Relaxed structures from a DFT study of interstitial Ag in Y2O3 (Ia-3)

They can include metastable forms and reference structures, such as a clean host or a free molecule. Learned potentials proposed many of the starting structures, and made any amorphous part.

A periodic cell (AgO96Y64, charge -1), relaxed in r2SCAN:
161
Lattice="-10.6087 -10.6087 0 -10.6087 0 -10.6087 0 -10.6087 -10.6087" pbc="T T T"
O -12.11 -11.983 -20.187
O -14.874 -14.392 -19.844
O -17.301 -16.934 -19.746
Y -13.606 -15.895 -18.571
Y -12.917 -10.61 -18.581
Y -15.908 -13.251 -18.223
Y -10.62 -7.95 -18.233
O -17.291 -14.864 -17.427
O -14.532 -11.638 -17.421
O -9.241 -9.538 -17.432
O -16.966 -19.703 -17.281
O -14.867 -17.378 -17.289
O -11.651 -12.095 -17.317
O -19.733 -17.275 -16.967
O -14.424 -14.517 -16.967
O -12.115 -9.228 -16.973
Y -10.604 -10.594 -15.951
Y -13.264 -18.217 -15.913
Y -15.908 -15.899 -15.924
Y -18.562 -13.601 -15.923
Y -13.255 -12.903 -15.933
Y -15.88 -10.607 -15.892
Y -5.331 -10.587 -15.86
Y -7.958 -8.276 -15.935
O -9.081 -11.973 -14.966
O -17.405 -17.271 -14.895
O -12.085 -14.53 -14.931
O -14.42 -19.811 -14.836
O -14.384 -9.249 -14.835
O -16.977 -14.417 -14.568
O -14.855 -12.114 -14.574
O -9.574 -9.101 -14.581
O -11.655 -6.775 -14.555
O -11.648 -17.399 -14.538
O -9.178 -14.892 -14.491
O -11.953 -11.648 -14.463
O -14.537 -16.929 -14.428
O -19.846 -14.865 -14.439
O -6.689 -9.506 -14.412
Y -10.54 -13.278 -13.747
Y -15.907 -18.544 -13.616
Y -18.234 -15.904 -13.287
Y -12.901 -15.894 -13.262
Y -8.27 -10.603 -13.326
Y -2.998 -10.6 -13.253
Y -12.921 -5.285 -13.264
Y -13.524 -10.642 -13.207
Y -15.948 -13.252 -12.96
Y -10.588 -7.902 -12.976
Y -10.602 -18.566 -12.924
Y -5.3 -13.255 -12.906
O -11.458 -14.569 -12.157
O -11.983 -20.173 -12.112
O -9.218 -16.973 -12.099
O -14.572 -14.902 -12.077
O -9.415 -12.094 -12.102
O -17.291 -11.671 -12.081
O -6.656 -11.633 -12.114
O -11.891 -9.469 -12.081
O -9.237 -6.304 -12.107
O -20.187 -12.092 -12.001
O -4.273 -9.106 -11.986
O -6.385 -6.822 -12.023
O -11.649 -3.791 -11.988
O -14.809 -9.158 -11.949
O -14.476 -12.046 -11.81
O -8.995 -9.146 -11.776
O -12.115 -17.306 -11.651
O -17.426 -14.56 -11.676
O -6.808 -14.528 -11.653
O -12.099 -6.646 -11.672
O -3.805 -11.973 -11.629
Ag -11.329 -12.637 -10.988
Y -7.933 -18.25 -10.613
Y -10.635 -15.933 -10.608
Y -5.304 -15.895 -10.612
Y -18.577 -12.926 -10.62
Y -7.942 -12.909 -10.619
Y -5.312 -10.604 -10.617
Y -13.262 -8.256 -10.61
Y -2.656 -8.317 -10.614
Y -7.943 -7.578 -10.621
Y -5.35 -5.392 -10.634
Y -10.616 -5.296 -10.609
Y -13.26 -2.987 -10.611
Y -10.375 -10.242 -10.508
Y -13.689 -13.597 -10.415
Y -15.751 -10.753 -10.438
O -9.116 -14.538 -9.561
O -6.832 -9.24 -9.565
O -3.824 -6.748 -9.57
O -14.413 -6.611 -9.585
O -9.121 -3.944 -9.568
O -17.376 -9.247 -9.549
O -9.555 -17.422 -9.236
O -17.107 -12.133 -9.207
O -6.349 -12.1 -9.231
O -11.677 -9.136 -9.189
O -1.049 -9.113 -9.238
O -9.597 -6.841 -9.25
O -12.064 -14.839 -9.098
O -15.102 -14.695 -9.12
O -14.371 -12.065 -9.105
O -9.219 -11.615 -9.094
O -3.94 -9.586 -9.116
O -14.517 -9.361 -9.068
O -6.706 -6.401 -9.118
O -11.992 -4.252 -9.119
O -9.274 -1.032 -9.117
Y -10.573 -13.304 -8.263
Y -5.309 -7.981 -8.296
Y -15.935 -7.915 -8.29
Y -10.607 -2.651 -8.311
Y -8.292 -15.922 -7.971
Y -13.083 -10.653 -7.982
Y -18.236 -10.604 -7.966
Y -8.281 -5.302 -7.957
Y -7.585 -10.613 -7.927
Y -3.039 -5.348 -7.939
Y -5.181 -2.522 -7.677
Y -10.626 -7.959 -7.577
O -11.678 -12.101 -6.768
O -9.223 -9.566 -6.8
O -1.384 -6.355 -6.793
O -11.99 -6.34 -6.806
O -6.677 -4.283 -6.794
O -9.556 -14.426 -6.686
O -6.338 -9.124 -6.669
O -4.27 -6.827 -6.668
O -9.559 -3.813 -6.705
O -14.499 -11.534 -6.547
O -9.105 -6.694 -6.356
O -6.756 -1.358 -6.358
O -6.779 -11.988 -6.332
O -12.107 -9.221 -6.32
O -3.785 -3.906 -6.335
Y -7.896 -3.006 -5.363
Y -10.624 -15.906 -5.316
Y -13.272 -12.894 -5.272
Y -10.622 -10.602 -5.33
Y -7.941 -8.304 -5.29
Y -2.658 -7.626 -5.293
Y -10.595 -5.313 -5.327
Y -5.301 -5.291 -5.312
O -9.11 -11.986 -4.274
O -1.482 -3.918 -4.255
O -6.779 -6.696 -4.25
O -9.56 -9.119 -3.934
O -6.324 -3.812 -3.922
O -4.264 -1.483 -3.862
O -11.98 -11.64 -3.821
O -6.664 -9.57 -3.802
O -3.919 -6.361 -3.797
Y -10.605 -13.251 -3.004
Y -5.272 -7.989 -2.958
Y -7.603 -5.314 -2.659
Y -8.279 -10.617 -2.638
O -3.924 -4.25 -1.496
O -6.327 -6.8 -1.374
O -9.114 -9.236 -1.049
Y -10.611 -10.61 -0.007

A periodic cell (AgO96Y64, charge -2, atomic moments summing to 0.6 μB), relaxed in r2SCAN:
161
Lattice="-10.6087 -10.6087 0 -10.6087 0 -10.6087 0 -10.6087 -10.6087" pbc="T T T"
O -12.109 -11.969 -20.183
O -14.882 -14.384 -19.84
O -17.304 -16.928 -19.74
Y -13.597 -15.893 -18.564
Y -12.908 -10.6 -18.574
Y -15.924 -13.229 -18.224
Y -10.617 -7.943 -18.226
O -17.293 -14.857 -17.425
O -14.531 -11.63 -17.421
O -9.242 -9.536 -17.429
O -16.966 -19.696 -17.281
O -14.865 -17.376 -17.29
O -11.654 -12.089 -17.308
O -19.73 -17.275 -16.961
O -14.429 -14.512 -16.964
O -12.111 -9.219 -16.966
Y -13.248 -18.222 -15.931
Y -15.91 -15.899 -15.921
Y -18.559 -13.587 -15.921
Y -13.262 -12.9 -15.929
Y -15.898 -10.603 -15.906
Y -10.605 -10.592 -15.942
Y -5.324 -10.579 -15.864
Y -7.957 -8.277 -15.928
O -9.094 -11.974 -14.963
O -17.409 -17.272 -14.887
O -12.091 -14.534 -14.928
O -14.416 -19.808 -14.841
O -14.388 -9.242 -14.838
O -16.98 -14.42 -14.564
O -14.866 -12.11 -14.579
O -9.579 -9.097 -14.591
O -11.657 -6.768 -14.551
O -11.648 -17.398 -14.536
O -9.185 -14.892 -14.48
O -11.957 -11.649 -14.456
O -14.539 -16.931 -14.43
O -19.847 -14.867 -14.428
O -6.687 -9.509 -14.413
Y -10.551 -13.281 -13.726
Y -15.915 -18.541 -13.601
Y -18.242 -15.921 -13.263
Y -12.912 -15.892 -13.264
Y -8.271 -10.608 -13.319
Y -2.993 -10.591 -13.257
Y -12.921 -5.276 -13.26
Y -13.524 -10.63 -13.204
Y -15.952 -13.253 -12.96
Y -10.587 -7.901 -12.97
Y -10.6 -18.554 -12.915
Y -5.296 -13.249 -12.905
O -11.976 -20.165 -12.11
O -9.219 -16.956 -12.093
O -14.591 -14.914 -12.082
O -11.522 -14.527 -12.124
O -9.399 -12.128 -12.104
O -17.288 -11.667 -12.078
O -6.644 -11.631 -12.113
O -11.9 -9.442 -12.083
O -9.248 -6.301 -12.083
O -20.189 -12.082 -11.993
O -14.823 -9.162 -11.95
O -4.247 -9.098 -11.991
O -6.403 -6.839 -12.002
O -11.665 -3.763 -11.991
O -14.47 -12.051 -11.817
O -8.99 -9.142 -11.823
O -12.112 -17.293 -11.653
O -17.436 -14.554 -11.668
O -6.801 -14.529 -11.652
O -12.106 -6.623 -11.666
O -3.785 -11.974 -11.645
Ag -11.339 -12.525 -10.958
Y -10.61 -21.208 -10.612
Y -7.936 -18.238 -10.606
Y -10.642 -15.909 -10.607
Y -5.303 -15.889 -10.605
Y -18.579 -12.91 -10.616
Y -7.936 -12.914 -10.61
Y -5.285 -10.6 -10.618
Y -2.646 -8.308 -10.612
Y -13.266 -8.249 -10.613
Y -5.373 -5.402 -10.628
Y -10.617 -5.261 -10.608
Y -13.264 -2.977 -10.604
Y -8.006 -7.619 -10.527
Y -13.669 -13.616 -10.433
Y -15.746 -10.757 -10.439
Y -10.309 -10.167 -10.421
O -9.112 -14.553 -9.562
O -6.699 -9.217 -9.595
O -3.817 -6.74 -9.572
O -14.419 -6.605 -9.578
O -9.125 -3.892 -9.562
O -17.384 -9.241 -9.547
O -9.562 -17.414 -9.232
O -17.11 -12.124 -9.201
O -6.342 -12.079 -9.238
O -11.745 -9.104 -9.188
O -1.034 -9.103 -9.234
O -9.63 -6.683 -9.214
O -12.064 -14.848 -9.096
O -15.1 -14.694 -9.125
O -14.373 -12.077 -9.117
O -9.207 -11.689 -9.073
O -3.898 -9.58 -9.116
O -14.538 -9.368 -9.071
O -6.714 -6.397 -9.09
O -12 -4.222 -9.11
O -9.275 -1.009 -9.111
Y -10.567 -13.302 -8.26
Y -5.288 -7.977 -8.298
Y -15.935 -7.912 -8.291
Y -10.608 -2.634 -8.305
Y -8.295 -15.92 -7.964
Y -13.074 -10.657 -8.007
Y -18.235 -10.596 -7.962
Y -7.629 -10.531 -7.987
Y -8.29 -5.273 -7.954
Y -3.038 -5.343 -7.937
Y -5.177 -2.518 -7.681
Y -10.551 -8.003 -7.626
O -11.677 -12.106 -6.756
O -11.978 -6.345 -6.815
O -1.38 -6.35 -6.788
O -6.671 -4.263 -6.782
O -9.552 -14.43 -6.676
O -9.207 -9.594 -6.692
O -6.338 -9.099 -6.672
O -4.26 -6.813 -6.658
O -9.565 -3.798 -6.695
O -14.498 -11.532 -6.555
O -6.759 -1.35 -6.353
O -6.794 -11.969 -6.342
O -12.092 -9.227 -6.327
O -9.089 -6.689 -6.349
O -3.785 -3.9 -6.333
Y -7.901 -2.997 -5.355
Y -10.62 -15.901 -5.308
Y -13.269 -12.888 -5.275
Y -10.625 -10.596 -5.311
Y -7.943 -8.302 -5.276
Y -2.656 -7.618 -5.286
Y -10.598 -5.323 -5.338
Y -5.303 -5.285 -5.31
O -1.48 -3.914 -4.256
O -9.107 -11.986 -4.25
O -6.773 -6.686 -4.238
O -9.562 -9.113 -3.9
O -6.326 -3.805 -3.918
O -4.265 -1.477 -3.866
O -11.984 -11.646 -3.806
O -6.665 -9.567 -3.796
O -3.919 -6.354 -3.79
Y -10.603 -13.247 -3
Y -5.274 -7.986 -2.955
Y -7.601 -5.307 -2.654
Y -8.281 -10.608 -2.628
O -3.926 -4.247 -1.489
O -6.329 -6.798 -1.367
O -9.113 -9.225 -1.035

A periodic cell (AgO96Y64, atomic moments summing to 0.8 μB), relaxed in r2SCAN:
161
Lattice="-10.6087 -10.6087 0 -10.6087 0 -10.6087 0 -10.6087 -10.6087" pbc="T T T"
O -12.012 -11.974 -20.294
O -14.99 -14.51 -19.853
O -17.306 -16.97 -19.729
Y -13.645 -16.016 -18.572
Ag -13.252 -13.27 -18.557
Y -12.875 -10.508 -18.557
Y -16.014 -13.27 -18.18
Y -10.588 -7.936 -18.213
O -17.334 -14.886 -17.384
O -9.215 -9.551 -17.401
O -16.95 -19.733 -17.286
O -14.889 -17.438 -17.285
O -11.527 -12.004 -17.278
O -14.548 -11.532 -17.316
O -19.715 -17.289 -16.951
O -12.08 -9.188 -16.94
O -14.517 -14.549 -16.831
Y -13.265 -18.232 -15.898
Y -15.946 -15.941 -15.89
Y -10.636 -15.886 -15.94
Y -18.586 -13.614 -15.893
Y -10.586 -10.576 -15.885
Y -7.944 -8.302 -15.904
Y -10.606 -5.307 -15.91
Y -13.268 -12.877 -15.811
O -14.417 -19.851 -14.862
O -12.105 -14.51 -14.852
O -9.1 -11.98 -14.852
O -14.425 -9.215 -14.856
O -17.422 -17.313 -14.834
O -11.653 -17.387 -14.547
O -16.971 -14.425 -14.519
O -14.886 -12.079 -14.493
O -9.529 -9.1 -14.514
O -11.647 -6.807 -14.537
O -14.542 -16.974 -14.404
O -19.842 -14.875 -14.41
O -9.243 -14.868 -14.439
O -11.98 -11.632 -14.388
O -6.67 -9.58 -14.416
Y -15.911 -18.582 -13.587
Y -10.594 -13.257 -13.595
Y -12.92 -15.909 -13.263
Y -2.993 -10.614 -13.259
Y -12.908 -5.325 -13.282
Y -18.22 -15.922 -13.249
Y -13.614 -10.589 -13.24
Y -8.283 -10.611 -13.245
Y -10.611 -18.549 -12.935
Y -15.917 -13.265 -12.906
Y -5.319 -13.265 -12.926
Y -10.6 -7.969 -12.916
O -11.981 -20.157 -12.117
O -9.243 -16.943 -12.106
O -14.532 -14.867 -12.101
O -6.67 -11.654 -12.083
O -17.289 -11.647 -12.112
O -11.981 -9.572 -12.093
O -9.209 -6.384 -12.118
O -11.652 -14.411 -11.984
O -20.16 -12.097 -12.002
O -9.557 -12.105 -11.976
O -14.875 -9.106 -11.985
O -4.26 -9.135 -11.975
O -6.333 -6.802 -11.974
O -11.636 -3.834 -12.03
O -12.105 -17.281 -11.66
O -6.813 -14.542 -11.669
O -3.808 -12.012 -11.668
O -12.097 -6.698 -11.667
O -17.398 -14.541 -11.645
O -14.42 -11.982 -11.639
O -9.111 -9.243 -11.638
Y -13.252 -3.038 -10.71
Y -7.969 -18.22 -10.618
Y -10.613 -15.904 -10.612
Y -13.262 -13.603 -10.605
Y -18.544 -12.908 -10.629
Y -7.955 -12.92 -10.604
Y -15.916 -10.606 -10.611
Y -10.605 -10.614 -10.6
Y -5.279 -10.634 -10.583
Y -13.257 -8.311 -10.613
Y -2.648 -8.291 -10.623
Y -7.94 -7.631 -10.607
Y -10.581 -5.327 -10.642
Y -5.295 -5.308 -10.604
O -9.117 -14.532 -9.562
O -12.102 -11.989 -9.564
O -17.416 -9.233 -9.571
O -6.778 -9.243 -9.564
O -14.443 -6.724 -9.582
O -3.802 -6.68 -9.566
O -9.084 -3.933 -9.585
O -9.572 -17.398 -9.236
O -14.868 -14.42 -9.229
O -16.943 -12.101 -9.236
O -6.363 -12.106 -9.206
O -11.655 -9.117 -9.227
O -1.024 -9.085 -9.236
O -9.548 -6.814 -9.237
O -11.973 -4.386 -9.213
O -11.988 -14.868 -9.115
O -9.233 -11.652 -9.107
O -14.54 -9.578 -9.116
O -3.901 -9.55 -9.112
O -6.671 -6.356 -9.112
O -9.189 -1.027 -9.139
Y -10.612 -13.262 -8.298
Y -15.933 -7.977 -8.309
Y -5.3 -7.959 -8.297
Y -10.506 -2.645 -8.341
Y -8.312 -15.918 -7.96
Y -18.211 -10.605 -7.953
Y -12.92 -10.612 -7.957
Y -7.622 -10.594 -7.952
Y -8.29 -5.32 -7.961
Y -2.994 -5.301 -7.956
Y -10.613 -7.955 -7.616
Y -5.301 -2.651 -7.615
O -14.534 -11.654 -6.798
O -9.241 -9.558 -6.801
O -12.012 -6.365 -6.801
O -1.373 -6.335 -6.797
O -6.68 -4.261 -6.806
O -9.579 -14.421 -6.677
O -11.654 -12.102 -6.684
O -6.364 -9.1 -6.676
O -4.258 -6.796 -6.686
O -9.548 -3.808 -6.707
O -6.796 -1.381 -6.351
O -6.828 -11.981 -6.328
O -12.111 -9.234 -6.348
O -9.135 -6.671 -6.349
O -3.811 -3.925 -6.35
Y -13.26 -12.919 -5.308
Y -10.617 -10.606 -5.309
Y -5.33 -10.587 -5.274
Y -7.972 -8.283 -5.306
Y -2.656 -7.602 -5.3
Y -5.308 -5.3 -5.313
Y -7.958 -2.993 -5.309
Y -5.3 -0.009 -5.301
O -9.124 -11.981 -4.268
O -6.802 -6.67 -4.275
O -1.493 -3.931 -4.274
O -9.579 -9.111 -3.939
O -6.355 -3.808 -3.936
O -4.261 -1.502 -3.929
O -11.99 -11.655 -3.812
O -6.703 -9.531 -3.797
O -3.932 -6.341 -3.82
Y -10.605 -13.257 -3.007
Y -5.313 -7.945 -2.997
Y -8.302 -10.6 -2.664
Y -7.63 -5.302 -2.668
O -3.932 -4.281 -1.524
O -6.383 -6.812 -1.398
O -9.101 -9.21 -1.078
Y -10.578 -10.583 -0.022
Y -5.326 -5.335 -0.026

A periodic cell (AgO96Y64, charge +2, atomic moments summing to 0.9 μB), relaxed in r2SCAN:
161
Lattice="-10.6087 -10.6087 0 -10.6087 0 -10.6087 0 -10.6087 -10.6087" pbc="T T T"
O -12.173 -12.008 -20.074
O -14.903 -14.457 -19.887
O -17.299 -16.955 -19.738
Y -13.637 -16.097 -18.604
Ag -13.261 -13.261 -18.565
Y -12.884 -10.425 -18.526
Y -16.087 -13.302 -18.258
Y -10.577 -7.928 -18.203
O -14.5 -11.744 -17.476
O -17.302 -14.903 -17.388
O -9.223 -9.567 -17.392
O -16.957 -19.725 -17.294
O -14.881 -17.421 -17.295
O -11.619 -12.065 -17.244
O -14.349 -14.514 -17.057
O -19.716 -17.288 -16.95
O -12.069 -9.188 -16.916
Y -13.253 -18.238 -15.899
Y -15.918 -15.932 -15.892
Y -18.583 -13.614 -15.893
Y -10.575 -10.583 -15.871
Y -7.943 -8.295 -15.909
Y -13.217 -12.886 -15.748
O -14.419 -19.836 -14.866
O -17.385 -17.276 -14.879
O -12.105 -14.531 -14.852
O -9.097 -11.977 -14.851
O -14.426 -9.246 -14.902
O -11.65 -17.405 -14.543
O -16.936 -14.421 -14.542
O -14.872 -12.092 -14.533
O -9.546 -9.093 -14.518
O -11.647 -6.795 -14.524
O -14.53 -16.949 -14.429
O -19.833 -14.869 -14.414
O -9.236 -14.878 -14.426
O -11.969 -11.646 -14.371
O -6.674 -9.552 -14.416
Y -15.908 -18.566 -13.597
Y -10.572 -13.268 -13.577
Y -18.214 -15.906 -13.254
Y -2.999 -10.603 -13.276
Y -12.909 -5.329 -13.28
Y -12.914 -15.919 -13.246
Y -13.613 -10.584 -13.242
Y -8.288 -10.589 -13.245
Y -10.614 -18.565 -12.925
Y -15.912 -13.261 -12.908
Y -5.341 -13.254 -12.945
Y -10.604 -7.95 -12.904
O -11.992 -20.182 -12.093
O -9.239 -16.97 -12.106
O -14.533 -14.868 -12.106
O -17.298 -11.652 -12.108
O -6.677 -11.644 -12.096
O -11.988 -9.553 -12.106
O -9.236 -6.318 -12.081
O -11.644 -14.424 -11.983
O -20.194 -12.101 -11.98
O -9.56 -12.09 -11.983
O -14.874 -9.118 -11.998
O -4.263 -9.117 -11.979
O -6.354 -6.793 -11.991
O -11.65 -3.822 -11.989
O -12.102 -17.295 -11.656
O -17.405 -14.528 -11.657
O -6.816 -14.544 -11.671
O -14.422 -11.982 -11.656
O -3.808 -11.991 -11.67
O -9.118 -9.215 -11.641
O -12.096 -6.668 -11.62
Y -13.305 -3.027 -10.774
Y -7.97 -18.227 -10.613
Y -15.908 -15.907 -10.607
Y -10.609 -15.912 -10.607
Y -13.256 -13.6 -10.607
Y -18.548 -12.908 -10.628
Y -7.974 -12.921 -10.623
Y -15.915 -10.614 -10.61
Y -10.611 -10.607 -10.604
Y -5.303 -10.604 -10.606
Y -13.26 -8.322 -10.618
Y -2.66 -8.284 -10.623
Y -7.951 -7.608 -10.605
Y -10.583 -5.306 -10.612
O -9.112 -14.535 -9.563
O -12.103 -11.984 -9.565
O -17.414 -9.234 -9.572
O -6.791 -9.228 -9.569
O -14.453 -6.725 -9.605
O -3.815 -6.678 -9.57
O -9.106 -3.915 -9.549
O -9.565 -17.406 -9.228
O -14.867 -14.417 -9.234
O -16.961 -12.102 -9.235
O -6.372 -12.105 -9.24
O -11.657 -9.114 -9.229
O -1.032 -9.101 -9.227
O -9.572 -6.784 -9.229
O -11.984 -14.869 -9.118
O -9.235 -11.65 -9.12
O -14.543 -9.575 -9.121
O -3.917 -9.547 -9.093
O -6.683 -6.345 -9.116
O -9.22 -1.01 -9.134
O -12.022 -4.169 -9.046
Y -10.612 -13.259 -8.297
Y -15.945 -7.985 -8.319
Y -5.31 -7.941 -8.297
Y -10.434 -2.611 -8.263
Y -8.313 -15.922 -7.963
Y -12.922 -10.614 -7.955
Y -7.63 -10.59 -7.972
Y -2.991 -5.299 -7.959
Y -18.208 -10.6 -7.95
Y -8.283 -5.323 -7.941
Y -10.603 -7.972 -7.616
Y -5.301 -2.654 -7.616
O -14.538 -11.653 -6.795
O -9.23 -9.568 -6.797
O -11.996 -6.366 -6.82
O -1.37 -6.338 -6.792
O -6.678 -4.263 -6.793
O -9.56 -14.419 -6.678
O -11.654 -12.105 -6.679
O -6.341 -9.129 -6.685
O -4.256 -6.799 -6.684
O -9.541 -3.808 -6.673
O -6.807 -11.998 -6.364
O -6.801 -1.378 -6.35
O -12.098 -9.235 -6.343
O -9.122 -6.685 -6.344
O -3.81 -3.929 -6.348
Y -10.607 -15.908 -5.303
Y -13.265 -12.922 -5.307
Y -10.614 -10.615 -5.306
Y -5.33 -10.608 -5.301
Y -7.962 -8.305 -5.308
Y -2.653 -7.591 -5.295
Y -10.61 -5.309 -5.308
Y -5.302 -5.307 -5.309
Y -7.939 -2.992 -5.29
Y -5.304 -0.001 -5.306
O -9.117 -11.994 -4.256
O -6.795 -6.698 -4.272
O -1.491 -3.931 -4.257
O -9.559 -9.12 -3.922
O -6.353 -3.824 -3.93
O -4.269 -1.489 -3.93
O -11.989 -11.654 -3.807
O -6.677 -9.595 -3.832
O -3.925 -6.36 -3.808
Y -10.61 -13.261 -3.005
Y -5.309 -7.963 -3.009
Y -8.307 -10.616 -2.659
Y -7.625 -5.324 -2.668
O -3.944 -4.267 -1.542
O -6.367 -6.821 -1.395
O -9.137 -9.246 -1.034
Y -10.604 -10.59 -0.021
Y -5.338 -5.33 -0.042

A periodic cell (AgO48Y32, charge +1), relaxed in r2SCAN:
81
Lattice="0 0 -10.6087 0 10.6087 0 10.6087 0 0" pbc="T T T"
Y 5.308 0.009 -10.607
Y 7.931 2.299 -10.574
Y 0.006 5.317 -10.603
Y 5.336 5.317 -10.59
Y 2.663 8.323 -10.603
Y 0.001 10.594 -10.579
O 3.811 1.386 -9.58
O 6.795 3.929 -9.561
O 1.501 6.689 -9.584
O 9.117 9.236 -9.555
O 9.571 1.496 -9.22
O 1.055 3.818 -9.239
O 6.362 6.811 -9.228
O 4.274 9.12 -9.23
O 6.685 1.047 -9.108
O 3.931 4.269 -9.119
O 9.239 6.354 -9.107
O 1.389 9.568 -9.119
Y 5.311 2.659 -8.314
Y 0.005 7.984 -8.328
Y 2.329 5.315 -7.968
Y 7.588 5.312 -7.977
Y 3.018 10.587 -7.982
Y 8.306 0.007 -7.949
Y 0.011 2.653 -7.613
Y 5.313 7.959 -7.612
O 1.405 1.034 -6.809
O 9.2 4.261 -6.845
O 3.932 6.355 -6.787
O 6.689 9.569 -6.8
O 4.318 1.451 -6.725
O 6.335 3.817 -6.681
O 1.052 6.845 -6.718
O 9.574 9.115 -6.678
O 1.491 3.943 -6.358
O 9.132 1.386 -6.343
O 6.816 6.689 -6.346
O 3.823 9.231 -6.346
Y 10.406 5.521 -5.514
Y 2.746 2.204 -5.401
Y 0.002 0.005 -5.304
Y 7.949 2.992 -5.308
Y 5.316 5.312 -5.307
Y 2.667 7.623 -5.301
Y 7.943 8.339 -5.302
Y 5.33 10.594 -5.308
O 6.8 1.388 -4.257
O 3.8 3.934 -4.26
O 9.081 6.729 -4.257
O 1.502 9.244 -4.252
Ag 1.312 3.996 -3.967
O 1.041 1.528 -3.918
O 9.557 3.832 -3.937
O 4.287 6.827 -3.907
O 6.357 9.133 -3.92
O 3.932 1.04 -3.843
O 6.682 4.264 -3.808
O 1.38 6.36 -3.828
O 9.239 9.592 -3.805
Y 5.306 2.657 -2.997
Y 0.003 7.978 -2.982
Y 2.311 0.017 -2.647
Y 7.603 0.006 -2.647
Y 8.307 5.308 -2.644
Y 3.126 5.414 -2.567
Y 5.342 7.996 -2.289
Y 10.509 2.564 -2.181
O 1.393 4.273 -1.52
O 6.698 6.357 -1.49
O 3.931 9.592 -1.496
O 9.189 0.993 -1.434
O 6.337 1.506 -1.375
O 4.286 3.855 -1.371
O 9.575 6.797 -1.379
O 1.052 9.125 -1.376
O 1.461 1.385 -1.025
O 9.105 3.913 -1.024
O 3.872 6.738 -0.991
O 6.807 9.242 -1.035
Y 2.661 3.008 -0.004
Y 7.968 7.62 0.001

A periodic cell (AgO48Y32, charge +1), relaxed in r2SCAN:
81
Lattice="0 0 -10.6087 0 10.6087 0 10.6087 0 0" pbc="T T T"
Y 2.632 2.983 -10.605
O 3.814 1.38 -9.57
O 6.789 3.917 -9.567
O 1.481 6.647 -9.583
O 9.079 9.213 -9.568
O 9.557 1.476 -9.229
O 1.023 3.814 -9.223
O 6.328 6.783 -9.233
O 4.293 9.123 -9.237
O 1.454 9.454 -9.222
O 6.645 1.058 -9.136
O 3.911 4.257 -9.121
O 9.204 6.302 -9.136
Y 5.292 2.675 -8.305
Y 10.574 7.82 -8.336
Y 3.12 0.002 -7.958
Y 8.149 0 -7.958
Y 2.315 5.304 -7.958
Y 7.575 5.305 -7.958
Ag 0.275 10.603 -7.952
Y 10.575 2.788 -7.581
Y 5.293 7.935 -7.61
O 9.204 4.307 -6.78
O 3.91 6.353 -6.794
O 6.644 9.551 -6.779
O 1.454 1.159 -6.697
O 4.293 1.487 -6.678
O 6.328 3.827 -6.682
O 1.023 6.795 -6.693
O 9.555 9.132 -6.686
O 9.076 1.396 -6.349
O 1.481 3.963 -6.332
O 6.789 6.692 -6.347
O 3.814 9.23 -6.346
Y 2.676 2.343 -5.273
Y 7.925 3.012 -5.294
Y 5.294 5.323 -5.295
Y 10.598 5.323 -5.281
Y 2.632 7.627 -5.31
Y 7.945 8.296 -5.301
Y 5.292 10.605 -5.276
Y 10.545 0.057 -5.144
O 6.784 1.381 -4.258
O 9.099 6.689 -4.257
O 1.463 9.257 -4.268
O 3.819 3.947 -4.25
O 1.052 1.52 -3.891
O 9.556 3.811 -3.929
O 4.238 6.812 -3.933
O 6.347 9.108 -3.926
O 3.925 1.059 -3.799
O 6.67 4.272 -3.808
O 1.37 6.356 -3.81
O 9.209 9.565 -3.777
Y 5.303 2.669 -2.986
Y 10.599 7.935 -3.001
Y 2.322 0 -2.653
Y 7.572 0.001 -2.653
Y 2.989 5.305 -2.653
Y 8.288 5.304 -2.653
Y 10.598 2.673 -2.304
Y 5.302 7.942 -2.319
O 9.21 1.043 -1.528
O 1.37 4.253 -1.496
O 6.67 6.338 -1.499
O 3.925 9.552 -1.506
O 6.347 1.501 -1.379
O 4.239 3.797 -1.373
O 9.555 6.798 -1.378
O 1.052 9.09 -1.415
O 3.819 6.662 -1.056
O 1.464 1.353 -1.039
O 9.099 3.92 -1.049
O 6.785 9.228 -1.047
Y 10.547 10.554 -0.158
Y 5.293 0.004 -0.03
Y 7.945 2.313 -0.005
Y 5.294 5.287 -0.01
Y 10.598 5.286 -0.026
Y 7.925 7.597 -0.011
Y 2.676 8.267 -0.033
